Relaxed structures from a DFT study of Na on In's site in InN (P63mc)

They can include metastable forms and reference structures, such as a clean host or a free molecule. Learned potentials proposed many of the starting structures, and made any amorphous part.

A periodic cell (In35N36Na, charge -2), relaxed in r2SCAN:
72
Lattice="10.6423 0 0 5.3212 9.2165 0 0 0 11.4437" pbc="T T T"
Na 10.649 2.051 0.002
N 10.644 8.188 2.148
N 3.555 2.045 2.16
N 7.091 2.044 2.159
N 5.324 5.118 2.163
N 8.868 5.121 2.16
N 12.422 5.121 2.161
N 7.099 8.185 2.16
N 14.189 8.184 2.16
N 10.643 2.044 2.304
In 1.757 1.033 2.833
In 5.322 1.02 2.836
In 8.888 1.032 2.833
In 3.545 4.09 2.838
In 7.102 4.089 2.837
In 10.645 4.071 2.831
In 5.323 7.173 2.839
In 8.869 7.165 2.836
In 12.418 7.165 2.835
N 1.801 1.019 5.025
N 5.33 1.022 5.012
N 8.86 1.017 5.025
N 3.561 4.101 5.013
N 7.103 4.1 5.012
N 10.653 4.12 5.023
N 5.33 7.17 5.013
N 8.881 7.173 5.011
N 12.422 7.173 5.011
In 7.103 2.05 5.71
In 3.559 2.051 5.711
In 10.651 2.053 5.67
In 5.333 5.125 5.711
In 8.88 5.125 5.71
In 12.425 5.126 5.711
In 7.107 8.198 5.71
In 10.651 8.195 5.717
In 14.196 8.197 5.71
N 10.642 2.046 7.839
N 3.555 2.052 7.87
N 7.086 2.05 7.868
N 5.324 5.12 7.879
N 8.862 5.121 7.868
N 12.426 5.121 7.869
N 7.095 8.185 7.869
N 10.643 8.189 7.887
N 14.19 8.181 7.868
In 1.764 1.029 8.601
In 5.32 1.028 8.591
In 8.875 1.026 8.597
In 3.546 4.093 8.58
In 7.1 4.092 8.578
In 10.643 4.085 8.601
In 5.322 7.173 8.579
In 8.861 7.163 8.591
In 12.422 7.161 8.592
N 1.872 0.98 10.702
N 8.793 0.979 10.701
N 3.566 4.104 10.747
N 7.098 4.101 10.746
N 10.655 4.202 10.702
N 5.33 7.167 10.746
N 5.33 1.035 10.752
N 8.869 7.167 10.751
N 12.433 7.166 10.753
In 3.531 2.037 11.418
In 7.131 2.034 11.418
In 5.332 5.127 11.432
In 8.905 5.107 11.419
In 12.401 5.107 11.419
In 7.104 8.229 11.419
In 10.651 8.194 11.41
In 14.199 8.229 11.419

A periodic cell (In35N36Na, atomic moments summing to 1.4 μB), relaxed in r2SCAN:
72
Lattice="10.6423 0 0 5.3212 9.2165 0 0 0 11.4437" pbc="T T T"
In 7.098 2.074 0.004
In 8.871 5.131 0.001
In 12.438 5.119 0.003
In 14.209 8.18 0.001
N 3.554 2.053 2.162
N 7.088 2.052 2.166
N 5.324 5.121 2.159
N 8.866 5.128 2.167
N 12.422 5.126 2.166
N 7.098 8.189 2.16
N 10.645 8.194 2.152
N 14.191 8.188 2.165
N 10.637 2.057 2.28
In 1.769 1.029 2.829
In 8.87 1.028 2.841
In 10.643 4.096 2.848
In 8.872 7.174 2.85
In 5.319 1.021 2.851
In 3.55 4.099 2.853
In 7.096 4.101 2.854
In 5.326 7.169 2.85
In 12.414 7.171 2.852
N 1.792 1.022 5.013
N 5.332 1.024 5.019
N 8.871 1.022 5.024
N 3.559 4.103 5.02
N 7.104 4.101 5.022
N 10.653 4.107 5.029
N 5.332 7.169 5.017
N 8.883 7.172 5.019
N 12.423 7.172 5.021
In 10.656 2.048 5.683
In 3.559 2.054 5.702
In 7.103 2.053 5.705
In 5.332 5.124 5.712
In 8.879 5.126 5.709
In 12.427 5.125 5.708
In 7.107 8.194 5.701
In 10.652 8.197 5.717
In 14.2 8.19 5.701
N 3.555 2.048 7.866
N 7.09 2.047 7.872
N 10.646 2.031 7.862
N 5.323 5.114 7.88
N 8.869 5.113 7.877
N 12.419 5.113 7.878
N 7.097 8.176 7.865
N 10.644 8.188 7.888
N 14.19 8.175 7.868
In 8.867 1.012 8.546
In 1.785 1.011 8.568
In 5.32 1.023 8.568
In 3.55 4.09 8.569
In 7.096 4.093 8.57
In 10.643 4.077 8.563
In 5.325 7.163 8.566
In 8.868 7.16 8.572
In 12.417 7.159 8.569
N 8.736 0.947 10.684
N 1.905 0.959 10.693
N 5.332 1.03 10.74
N 3.565 4.105 10.74
N 7.101 4.106 10.741
N 10.652 4.245 10.697
N 5.333 7.168 10.738
N 8.882 7.173 10.74
N 12.423 7.171 10.741
Na 10.646 2.048 11.41
In 3.55 2.065 11.441
In 5.333 5.127 11.436
In 7.104 8.196 11.435
In 10.649 8.199 11.428

A periodic cell (In35N36Na, charge -1, atomic moments summing to 0.7 μB), relaxed in r2SCAN:
72
Lattice="10.6423 0 0 5.3212 9.2165 0 0 0 11.4437" pbc="T T T"
In 7.104 2.072 0.004
In 14.215 8.185 0.004
N 3.553 2.046 2.161
N 7.091 2.047 2.169
N 5.324 5.119 2.164
N 8.869 5.123 2.161
N 12.421 5.121 2.16
N 7.1 8.187 2.162
N 10.646 8.191 2.153
N 14.19 8.186 2.169
N 10.635 2.04 2.267
In 1.749 1.035 2.833
In 5.319 1.02 2.848
In 3.546 4.092 2.844
In 7.103 4.097 2.848
In 10.642 4.066 2.829
In 5.328 7.171 2.849
In 8.871 7.167 2.843
In 12.415 7.162 2.847
In 8.888 1.032 2.85
N 1.797 1.02 5.024
N 5.329 1.023 5.019
N 8.861 1.017 5.037
N 3.56 4.101 5.014
N 7.102 4.101 5.018
N 10.652 4.115 5.02
N 5.331 7.169 5.019
N 8.881 7.174 5.015
N 12.422 7.172 5.018
In 3.556 2.052 5.707
In 7.1 2.053 5.708
In 10.653 2.053 5.669
In 5.33 5.124 5.712
In 8.881 5.126 5.705
In 12.424 5.123 5.705
In 7.107 8.197 5.707
In 10.651 8.194 5.717
In 14.197 8.192 5.709
N 10.645 2.047 7.848
N 3.556 2.052 7.87
N 7.086 2.051 7.876
N 5.323 5.118 7.881
N 8.862 5.121 7.867
N 12.428 5.119 7.867
N 7.096 8.183 7.869
N 10.645 8.19 7.889
N 14.191 8.178 7.876
In 8.876 1.025 8.543
In 1.774 1.024 8.578
In 5.318 1.026 8.578
In 3.548 4.094 8.575
In 7.099 4.098 8.574
In 10.644 4.096 8.581
In 5.327 7.167 8.573
In 8.864 7.163 8.583
In 12.419 7.158 8.579
N 8.736 0.945 10.678
N 1.887 0.972 10.69
N 5.337 1.032 10.748
N 3.568 4.106 10.745
N 7.105 4.109 10.745
N 10.655 4.218 10.69
N 5.338 7.168 10.745
N 8.879 7.174 10.746
N 12.434 7.174 10.748
Na 10.642 2.049 11.418
In 3.535 2.054 11.433
In 5.335 5.127 11.438
In 8.903 5.122 11.427
In 12.412 5.104 11.43
In 7.114 8.217 11.429
In 10.651 8.193 11.425

A periodic cell (In69N70Na, atomic moments summing to 1.4 μB), relaxed in r2SCAN:
140
Lattice="10.6423 6.1444 -5.7219 3.5474 12.2887 5.7219 12.4161 -3.0722 5.7219" pbc="T T T"
N 8.87 5.12 -3.553
N 12.42 5.121 -3.562
N 10.618 8.212 -3.427
In 7.097 4.097 -2.866
In 10.652 4.102 -2.873
In 8.865 7.176 -2.863
In 12.4 7.181 -2.902
N 1.865 0.974 -0.742
N 7.101 4.092 -0.697
N 10.643 4.095 -0.7
N 14.187 4.094 -0.711
N 17.719 4.092 -0.711
N 8.852 7.159 -0.68
N 12.419 7.162 -0.706
N 15.96 7.166 -0.706
N 14.185 10.238 -0.7
N 10.638 10.261 -0.68
N 12.421 13.314 -0.695
In 3.539 2.03 -0.02
In 7.107 2.046 -0.006
In 10.649 2.047 -0.025
In 14.199 2.05 -0.028
In 5.33 5.115 -0.005
In 8.869 5.116 -0.005
In 12.414 5.122 -0.019
In 15.948 5.124 -0.015
In 19.46 5.141 0.014
In 7.09 8.192 0.001
In 10.639 8.194 -0.044
In 14.182 8.19 -0.018
In 17.723 8.197 -0.013
In 8.862 11.27 0.002
In 12.417 11.267 -0.003
In 15.957 11.26 -0.011
In 14.198 14.334 -0.006
N 10.644 2.051 2.149
N 14.204 2.055 2.144
N 10.644 8.194 2.142
N 5.327 -1.022 2.15
N 7.1 2.05 2.166
N 3.552 2.051 2.159
N 17.745 2.054 2.158
N 1.776 5.128 2.169
N 5.322 5.12 2.165
N 8.871 5.118 2.166
N 12.419 5.119 2.156
N 15.963 5.121 2.154
N 19.496 5.127 2.172
N 7.093 8.192 2.168
N 14.191 8.194 2.155
N 17.736 8.195 2.157
N 21.275 8.207 2.168
N 8.864 11.271 2.17
N 12.42 11.268 2.167
N 15.964 11.265 2.159
N 19.513 11.271 2.155
N 10.648 14.339 2.162
N 14.195 14.34 2.165
N 17.743 14.337 2.159
In 5.319 1.025 2.841
In 8.872 1.026 2.845
In 12.428 1.021 2.798
In 15.973 1.023 2.848
In 10.646 4.097 2.843
In 14.192 4.097 2.845
In 8.874 7.172 2.841
In 12.413 7.172 2.836
In 15.963 7.169 2.842
In 10.641 10.239 2.839
In 14.192 10.24 2.846
In 17.74 10.244 2.843
In 15.97 13.314 2.845
In 19.517 13.319 2.842
In 17.739 16.39 2.837
In 3.548 4.091 2.851
In 7.095 4.097 2.853
In 17.73 4.095 2.86
In 5.323 7.167 2.856
In 19.508 7.174 2.859
In 23.052 7.175 2.859
In 7.091 10.242 2.86
In 21.287 10.254 2.852
In 8.871 13.32 2.861
In 12.421 13.317 2.85
N 10.441 -2.155 4.943
N 12.412 1.252 4.939
N 8.859 1.028 5.019
N 15.977 1.023 5.02
N 7.092 4.096 5.023
N 10.637 4.11 5.014
N 14.196 4.106 5.017
N 17.735 4.093 5.028
N 5.322 7.159 5.025
N 8.874 7.165 5.013
N 12.416 7.165 5.01
N 15.965 7.165 5.01
N 19.513 7.166 5.024
N 3.557 10.232 5.022
N 7.104 10.217 5.025
N 10.646 10.235 5.012
N 14.195 10.236 5.019
N 17.745 10.238 5.011
N 21.287 10.242 5.017
N 8.897 13.315 5.026
N 12.427 13.311 5.019
N 15.973 13.309 5.019
N 19.519 13.313 5.01
N 23.054 13.301 5.016
Na 12.39 -1.008 5.681
In 10.6 2.076 5.733
In 14.235 2.065 5.731
In 8.859 5.128 5.708
In 12.416 5.123 5.706
In 15.972 5.126 5.718
In 7.098 8.184 5.709
In 10.643 8.192 5.703
In 14.191 8.186 5.696
In 17.738 8.192 5.705
In 5.331 11.286 5.703
In 8.866 11.264 5.696
In 12.415 11.263 5.693
In 15.972 11.258 5.697
In 19.515 11.267 5.705
In 23.06 11.253 5.718
In 21.286 14.334 5.71
In 24.84 14.294 5.731
N 12.421 5.125 7.877
N 15.966 5.121 7.886
N 10.651 8.195 7.876
N 14.197 8.188 7.868
N 17.738 8.184 7.863
N 12.417 11.271 7.868
N 15.98 11.26 7.874
N 19.525 11.275 7.864
In 14.2 10.243 8.525
In 14.192 4.103 8.58
In 12.423 7.172 8.567
In 15.972 7.171 8.573
In 10.645 10.244 8.559
In 17.766 10.23 8.595

A periodic cell (In69N70Na, charge -1, atomic moments summing to 0.7 μB), relaxed in r2SCAN:
140
Lattice="10.6423 6.1444 -5.7219 3.5474 12.2887 5.7219 12.4161 -3.0722 5.7219" pbc="T T T"
N 8.863 5.113 -3.551
N 12.422 5.113 -3.559
N 10.629 8.187 -3.42
In 7.091 4.094 -2.862
In 10.649 4.104 -2.871
In 8.879 7.176 -2.863
In 12.394 7.178 -2.888
N 1.886 0.953 -0.744
N 7.096 4.095 -0.693
N 10.644 4.096 -0.701
N 14.191 4.094 -0.709
N 17.725 4.1 -0.703
N 8.847 7.156 -0.676
N 12.432 7.156 -0.69
N 15.968 7.17 -0.7
N 14.189 10.24 -0.7
N 10.64 10.262 -0.688
N 12.42 13.317 -0.7
In 10.642 8.193 -0.062
In 3.533 2.037 -0.015
In 7.105 2.048 -0.002
In 10.648 2.048 -0.017
In 14.197 2.049 -0.018
In 5.318 5.118 -0.005
In 8.87 5.117 -0.002
In 12.418 5.118 -0.009
In 15.952 5.124 -0.008
In 19.484 5.149 0.01
In 7.092 8.196 -0.002
In 14.189 8.19 -0.014
In 17.738 8.199 -0.011
In 8.868 11.269 -0.008
In 12.414 11.266 -0.013
In 15.959 11.263 -0.012
In 14.196 14.337 -0.01
N 10.638 2.05 2.14
N 14.202 2.051 2.14
N 10.643 8.194 2.133
N 5.33 -1.025 2.155
N 3.553 2.046 2.165
N 7.1 2.048 2.169
N 17.738 2.05 2.162
N 1.775 5.127 2.165
N 5.321 5.121 2.168
N 8.87 5.117 2.169
N 12.417 5.112 2.164
N 15.959 5.118 2.16
N 19.5 5.121 2.172
N 7.091 8.198 2.169
N 14.192 8.194 2.162
N 17.738 8.193 2.161
N 21.28 8.204 2.164
N 8.862 11.271 2.165
N 12.418 11.267 2.162
N 15.964 11.266 2.159
N 19.511 11.273 2.159
N 10.638 14.336 2.16
N 14.191 14.339 2.161
N 17.743 14.335 2.16
In 5.319 1.025 2.847
In 3.539 4.092 2.845
In 23.054 7.148 2.837
In 8.873 7.172 2.836
In 12.41 7.167 2.834
In 15.965 7.166 2.847
In 10.638 10.237 2.835
In 14.191 10.241 2.849
In 17.741 10.243 2.844
In 21.288 10.244 2.843
In 12.414 13.316 2.846
In 15.966 13.316 2.844
In 19.52 13.319 2.845
In 17.74 16.389 2.842
In 8.879 1.026 2.851
In 12.421 1.036 2.87
In 15.96 1.022 2.856
In 7.095 4.096 2.853
In 10.644 4.086 2.859
In 14.188 4.086 2.863
In 17.732 4.096 2.86
In 5.32 7.17 2.854
In 19.519 7.172 2.852
In 7.086 10.249 2.86
In 8.858 13.318 2.862
N 10.45 -2.156 4.943
N 8.867 1.037 5.023
N 15.97 1.027 5.025
N 12.408 1.173 4.971
N 7.091 4.101 5.024
N 10.626 4.124 5.025
N 14.208 4.117 5.028
N 17.736 4.097 5.029
N 5.323 7.164 5.024
N 8.874 7.172 5.011
N 12.418 7.17 5.01
N 15.971 7.174 5.014
N 19.512 7.17 5.022
N 3.558 10.234 5.023
N 7.11 10.214 5.025
N 10.645 10.241 5.01
N 14.196 10.244 5.02
N 17.742 10.246 5.011
N 21.283 10.245 5.014
N 8.895 13.318 5.028
N 12.424 13.316 5.013
N 15.971 13.314 5.012
N 19.522 13.319 5.012
N 23.057 13.303 5.019
Na 12.413 -1.015 5.701
In 14.176 2.042 5.709
In 10.658 2.059 5.71
In 8.863 5.132 5.71
In 12.418 5.116 5.701
In 15.97 5.13 5.72
In 7.101 8.185 5.71
In 10.646 8.194 5.702
In 14.193 8.189 5.696
In 17.741 8.199 5.707
In 5.338 11.28 5.708
In 8.866 11.269 5.701
In 12.415 11.268 5.696
In 15.973 11.269 5.71
In 19.514 11.271 5.706
In 23.057 11.255 5.713
In 21.291 14.341 5.714
In 24.845 14.304 5.732
N 12.419 5.13 7.877
N 15.965 5.128 7.891
N 10.652 8.199 7.876
N 14.196 8.193 7.865
N 17.736 8.191 7.864
N 12.418 11.272 7.865
N 15.976 11.272 7.873
N 19.518 11.274 7.864
In 14.205 10.251 8.535
In 14.189 4.096 8.569
In 12.426 7.176 8.569
In 15.97 7.178 8.574
In 10.652 10.247 8.568
In 17.75 10.24 8.599

A periodic cell (In35N36Na, net moment 2 μB), relaxed in HSE06:
72
Lattice="10.6423 0 0 5.3212 9.2165 0 0 0 11.4437" pbc="T T T"
In 7.07 2.081 0.032
In 12.492 5.143 0.028
In 8.815 5.161 0.036
In 14.21 8.151 0.012
N 3.553 2.046 2.16
N 7.091 2.05 2.18
N 5.324 5.119 2.158
N 8.866 5.123 2.182
N 12.422 5.119 2.175
N 7.098 8.19 2.16
N 10.647 8.189 2.155
N 14.192 8.189 2.167
N 10.63 2.059 2.284
In 1.748 1.039 2.836
In 5.33 7.168 2.849
In 5.315 1.017 2.853
In 8.889 1.035 2.863
In 3.556 4.087 2.854
In 7.091 4.097 2.866
In 10.643 4.076 2.871
In 8.869 7.179 2.854
In 12.415 7.171 2.856
N 1.797 1.019 5.028
N 5.33 1.021 5.018
N 8.863 1.016 5.049
N 3.564 4.1 5.017
N 7.099 4.101 5.027
N 5.332 7.165 5.015
N 8.882 7.176 5.018
N 12.422 7.174 5.019
N 10.653 4.116 5.058
In 10.657 2.043 5.669
In 3.561 2.05 5.7
In 7.095 2.051 5.703
In 5.329 5.126 5.718
In 8.87 5.134 5.702
In 12.438 5.13 5.699
In 7.105 8.194 5.702
In 10.651 8.196 5.716
In 14.2 8.185 5.702
N 7.088 2.049 7.871
N 10.656 2.028 7.871
N 3.565 2.051 7.861
N 5.325 5.114 7.889
N 8.863 5.118 7.872
N 12.433 5.117 7.87
N 7.099 8.17 7.863
N 10.647 8.186 7.889
N 14.194 8.167 7.871
In 8.868 1.011 8.49
In 10.649 4.085 8.463
In 1.803 1.003 8.563
In 5.32 1.021 8.571
In 3.553 4.083 8.57
In 7.099 4.09 8.568
In 5.331 7.163 8.571
In 8.868 7.164 8.576
In 12.42 7.159 8.571
N 8.671 0.913 10.646
N 10.648 4.369 10.632
N 1.911 0.957 10.67
N 5.351 1.021 10.743
N 3.569 4.089 10.744
N 7.104 4.099 10.744
N 5.34 7.166 10.744
N 8.885 7.161 10.743
N 12.426 7.164 10.744
In 3.542 2.034 11.436
Na 10.643 2.062 11.412
In 5.331 5.123 11.437
In 7.11 8.221 11.432
In 10.648 8.19 11.432

A periodic cell (In35N36Na, charge -1, net moment 1 μB), relaxed in HSE06:
72
Lattice="10.6423 0 0 5.3212 9.2165 0 0 0 11.4437" pbc="T T T"
In 7.06 2.099 0.02
In 14.213 8.133 0.018
N 3.551 2.046 2.158
N 7.093 2.05 2.174
N 5.326 5.12 2.16
N 8.871 5.124 2.165
N 12.42 5.119 2.158
N 7.102 8.187 2.164
N 10.648 8.192 2.153
N 14.193 8.185 2.173
N 10.627 2.036 2.314
In 1.751 1.034 2.839
In 5.314 1.021 2.845
In 3.546 4.092 2.838
In 10.643 4.067 2.839
In 8.872 7.168 2.844
In 12.412 7.159 2.846
In 8.882 1.029 2.871
In 7.105 4.104 2.851
In 5.335 7.169 2.851
N 1.802 1.02 5.03
N 5.329 1.024 5.016
N 3.562 4.103 5.01
N 7.103 4.106 5.019
N 10.654 4.12 5.03
N 5.335 7.169 5.019
N 8.883 7.176 5.014
N 12.421 7.173 5.015
N 8.859 1.017 5.056
In 3.558 2.055 5.707
In 7.093 2.058 5.703
In 10.661 2.058 5.67
In 5.33 5.124 5.713
In 8.883 5.13 5.709
In 12.428 5.124 5.708
In 7.111 8.198 5.709
In 10.651 8.196 5.715
In 14.198 8.184 5.704
N 3.564 2.056 7.867
N 7.088 2.055 7.87
N 10.654 2.05 7.854
N 5.327 5.12 7.883
N 8.863 5.125 7.867
N 12.435 5.124 7.868
N 7.099 8.18 7.866
N 10.648 8.192 7.887
N 14.196 8.177 7.87
In 8.881 1.028 8.478
In 1.787 1.02 8.584
In 5.321 1.027 8.579
In 3.551 4.094 8.577
In 7.104 4.1 8.571
In 10.648 4.105 8.585
In 5.332 7.169 8.571
In 8.868 7.165 8.586
In 12.421 7.161 8.58
N 8.658 0.901 10.639
N 1.892 0.959 10.682
N 5.348 1.034 10.746
N 3.567 4.104 10.746
N 7.108 4.114 10.743
N 10.646 4.228 10.682
N 5.344 7.169 10.743
N 8.883 7.175 10.747
N 12.438 7.179 10.747
In 3.523 2.04 11.421
Na 10.639 2.047 11.431
In 5.333 5.126 11.434
In 8.91 5.128 11.428
In 12.398 5.098 11.422
In 7.123 8.222 11.428
In 10.651 8.195 11.421

A periodic cell (In35N36Na, charge -2), relaxed in HSE06:
72
Lattice="10.6423 0 0 5.3212 9.2165 0 0 0 11.4437" pbc="T T T"
Na 10.647 2.049 -0.001
N 10.645 8.19 2.149
N 3.555 2.046 2.16
N 7.092 2.046 2.161
N 5.325 5.119 2.16
N 8.87 5.121 2.163
N 12.422 5.121 2.161
N 7.1 8.188 2.163
N 14.189 8.186 2.161
N 10.644 2.045 2.331
In 1.758 1.034 2.841
In 5.322 1.022 2.835
In 8.889 1.032 2.839
In 3.546 4.091 2.836
In 7.103 4.091 2.836
In 10.646 4.073 2.84
In 5.323 7.173 2.837
In 8.869 7.165 2.836
In 12.419 7.165 2.835
N 1.801 1.018 5.033
N 5.329 1.023 5.011
N 8.86 1.017 5.032
N 3.56 4.101 5.011
N 7.101 4.1 5.011
N 10.652 4.12 5.032
N 5.33 7.169 5.012
N 8.879 7.173 5.012
N 12.421 7.173 5.011
In 7.102 2.05 5.71
In 3.559 2.051 5.71
In 10.652 2.052 5.678
In 5.331 5.125 5.709
In 8.879 5.126 5.711
In 12.425 5.126 5.71
In 7.106 8.197 5.712
In 10.651 8.195 5.714
In 14.196 8.196 5.71
N 10.644 2.046 7.849
N 3.561 2.054 7.867
N 7.086 2.053 7.866
N 5.325 5.119 7.878
N 8.86 5.123 7.868
N 12.431 5.124 7.867
N 7.096 8.18 7.869
N 10.644 8.19 7.883
N 14.192 8.178 7.867
In 1.772 1.026 8.596
In 5.322 1.027 8.59
In 8.872 1.024 8.595
In 3.548 4.093 8.578
In 7.1 4.092 8.578
In 10.645 4.091 8.597
In 5.322 7.171 8.577
In 8.865 7.163 8.592
In 12.422 7.163 8.591
N 1.891 0.966 10.691
N 5.329 1.033 10.75
N 8.769 0.965 10.691
N 3.564 4.103 10.745
N 7.098 4.101 10.745
N 10.653 4.225 10.692
N 5.328 7.167 10.745
N 8.87 7.167 10.75
N 12.43 7.167 10.75
In 3.533 2.035 11.416
In 7.126 2.033 11.416
In 5.332 5.125 11.428
In 8.904 5.11 11.418
In 12.399 5.111 11.417
In 7.106 8.226 11.418
In 10.649 8.194 11.408
In 14.194 8.225 11.417

A periodic cell (In35N36Na, net moment 2 μB), relaxed in DD-RSH-CAM:
72
Lattice="10.6423 0 0 5.3212 9.2165 0 0 0 11.4437" pbc="T T T"
In 7.049 2.092 0.041
In 12.496 5.141 0.026
In 8.813 5.17 0.039
In 14.216 8.131 0.019
N 3.552 2.044 2.157
N 7.091 2.05 2.186
N 5.324 5.118 2.158
N 8.866 5.124 2.186
N 12.422 5.117 2.175
N 7.098 8.191 2.159
N 10.648 8.189 2.156
N 14.193 8.189 2.171
N 10.622 2.059 2.273
In 1.746 1.04 2.828
In 5.334 7.167 2.849
In 5.312 1.016 2.853
In 8.886 1.033 2.868
In 3.557 4.083 2.851
In 7.092 4.099 2.869
In 10.642 4.077 2.871
In 8.869 7.182 2.854
In 12.414 7.17 2.856
N 1.798 1.019 5.021
N 5.33 1.02 5.018
N 3.566 4.099 5.016
N 7.1 4.102 5.03
N 5.334 7.165 5.016
N 8.882 7.178 5.018
N 12.422 7.174 5.02
N 8.864 1.016 5.053
N 10.654 4.116 5.057
In 3.559 2.049 5.702
In 10.661 2.042 5.665
In 7.093 2.052 5.702
In 5.329 5.125 5.719
In 8.871 5.136 5.701
In 12.44 5.129 5.698
In 7.106 8.197 5.703
In 10.651 8.196 5.718
In 14.201 8.181 5.701
N 3.566 2.049 7.862
N 7.091 2.048 7.872
N 10.661 2.029 7.864
N 5.327 5.112 7.891
N 8.866 5.118 7.871
N 12.436 5.117 7.869
N 7.1 8.172 7.864
N 10.649 8.186 7.891
N 14.196 8.166 7.872
In 8.876 1.013 8.464
In 10.651 4.083 8.456
In 1.805 1.004 8.581
In 5.322 1.022 8.574
In 3.555 4.082 8.572
In 7.102 4.09 8.567
In 5.335 7.162 8.571
In 8.869 7.164 8.577
In 12.421 7.158 8.571
N 8.653 0.902 10.637
N 10.647 4.369 10.631
N 1.878 0.975 10.683
N 5.356 1.022 10.744
N 3.572 4.087 10.746
N 7.109 4.101 10.744
N 5.346 7.164 10.745
N 8.887 7.165 10.744
N 12.431 7.165 10.745
In 3.531 2.022 11.426
Na 10.632 2.062 11.413
In 5.334 5.122 11.436
In 7.114 8.238 11.427
In 10.651 8.193 11.431

A periodic cell (In35N36Na, charge -1, net moment 1 μB), relaxed in DD-RSH-CAM:
72
Lattice="10.6423 0 0 5.3212 9.2165 0 0 0 11.4437" pbc="T T T"
In 7.056 2.103 0.022
In 14.214 8.127 0.02
N 3.551 2.046 2.158
N 7.092 2.05 2.176
N 5.325 5.119 2.161
N 8.871 5.124 2.165
N 12.419 5.119 2.158
N 7.102 8.187 2.165
N 10.648 8.192 2.154
N 14.193 8.185 2.175
N 10.625 2.034 2.306
In 1.751 1.034 2.838
In 5.313 1.021 2.846
In 3.546 4.092 2.838
In 10.643 4.067 2.837
In 8.873 7.168 2.844
In 12.412 7.158 2.846
In 8.882 1.028 2.872
In 7.105 4.105 2.851
In 5.335 7.169 2.851
N 1.802 1.021 5.029
N 5.329 1.024 5.016
N 3.562 4.103 5.011
N 7.104 4.106 5.02
N 10.655 4.12 5.028
N 5.336 7.169 5.02
N 8.884 7.176 5.014
N 12.421 7.173 5.016
N 8.861 1.018 5.057
In 3.558 2.055 5.707
In 7.092 2.059 5.702
In 10.662 2.059 5.669
In 5.33 5.124 5.713
In 8.884 5.13 5.709
In 12.428 5.124 5.707
In 7.112 8.199 5.709
In 10.651 8.196 5.715
In 14.198 8.183 5.702
N 3.564 2.055 7.868
N 7.089 2.055 7.87
N 10.656 2.052 7.853
N 5.327 5.12 7.883
N 8.864 5.124 7.867
N 12.435 5.125 7.869
N 7.099 8.181 7.867
N 10.649 8.192 7.887
N 14.196 8.178 7.87
In 8.884 1.029 8.47
In 1.787 1.02 8.585
In 5.322 1.027 8.579
In 3.551 4.095 8.576
In 7.105 4.1 8.57
In 10.648 4.105 8.587
In 5.333 7.17 8.57
In 8.869 7.165 8.586
In 12.422 7.162 8.58
N 8.659 0.901 10.639
N 1.881 0.963 10.687
N 5.348 1.035 10.747
N 3.567 4.104 10.747
N 7.109 4.116 10.743
N 10.645 4.217 10.687
N 5.345 7.169 10.743
N 8.884 7.176 10.747
N 12.439 7.179 10.748
In 3.521 2.038 11.42
Na 10.636 2.046 11.431
In 5.333 5.126 11.433
In 8.911 5.129 11.427
In 12.396 5.097 11.42
In 7.124 8.222 11.428
In 10.653 8.196 11.421

A periodic cell (In35N36Na, charge -2), relaxed in DD-RSH-CAM:
72
Lattice="10.6423 0 0 5.3212 9.2165 0 0 0 11.4437" pbc="T T T"
Na 10.647 2.049 0
N 10.644 8.189 2.149
N 3.554 2.046 2.16
N 7.092 2.045 2.16
N 5.324 5.119 2.16
N 8.87 5.121 2.162
N 12.421 5.121 2.161
N 7.099 8.188 2.163
N 14.189 8.186 2.161
N 10.644 2.045 2.328
In 1.758 1.034 2.842
In 5.322 1.022 2.835
In 8.888 1.032 2.84
In 3.546 4.091 2.836
In 7.102 4.09 2.836
In 10.646 4.073 2.841
In 5.323 7.173 2.837
In 8.869 7.165 2.836
In 12.418 7.165 2.835
N 1.801 1.018 5.033
N 5.33 1.023 5.011
N 8.86 1.017 5.032
N 3.56 4.102 5.011
N 7.102 4.1 5.012
N 10.652 4.12 5.032
N 5.33 7.17 5.012
N 8.88 7.173 5.012
N 12.421 7.173 5.011
In 7.102 2.05 5.709
In 3.559 2.051 5.71
In 10.652 2.053 5.677
In 5.331 5.125 5.709
In 8.879 5.126 5.71
In 12.426 5.126 5.71
In 7.106 8.197 5.712
In 10.651 8.196 5.713
In 14.196 8.196 5.71
N 10.644 2.046 7.849
N 3.56 2.054 7.868
N 7.086 2.052 7.867
N 5.325 5.119 7.878
N 8.861 5.122 7.869
N 12.43 5.123 7.868
N 7.096 8.18 7.87
N 10.644 8.19 7.883
N 14.191 8.179 7.867
In 1.772 1.026 8.596
In 5.322 1.027 8.589
In 8.872 1.024 8.594
In 3.548 4.093 8.577
In 7.099 4.092 8.577
In 10.645 4.09 8.597
In 5.322 7.17 8.576
In 8.865 7.163 8.591
In 12.422 7.163 8.59
N 1.886 0.97 10.694
N 8.775 0.968 10.694
N 3.564 4.103 10.746
N 7.099 4.101 10.746
N 10.653 4.219 10.695
N 5.329 7.168 10.745
N 5.329 1.033 10.75
N 8.87 7.167 10.751
N 12.43 7.167 10.751
In 3.533 2.035 11.415
In 7.126 2.033 11.416
In 5.332 5.125 11.427
In 8.904 5.111 11.417
In 12.399 5.111 11.416
In 7.106 8.226 11.418
In 10.649 8.194 11.408
In 14.194 8.226 11.416
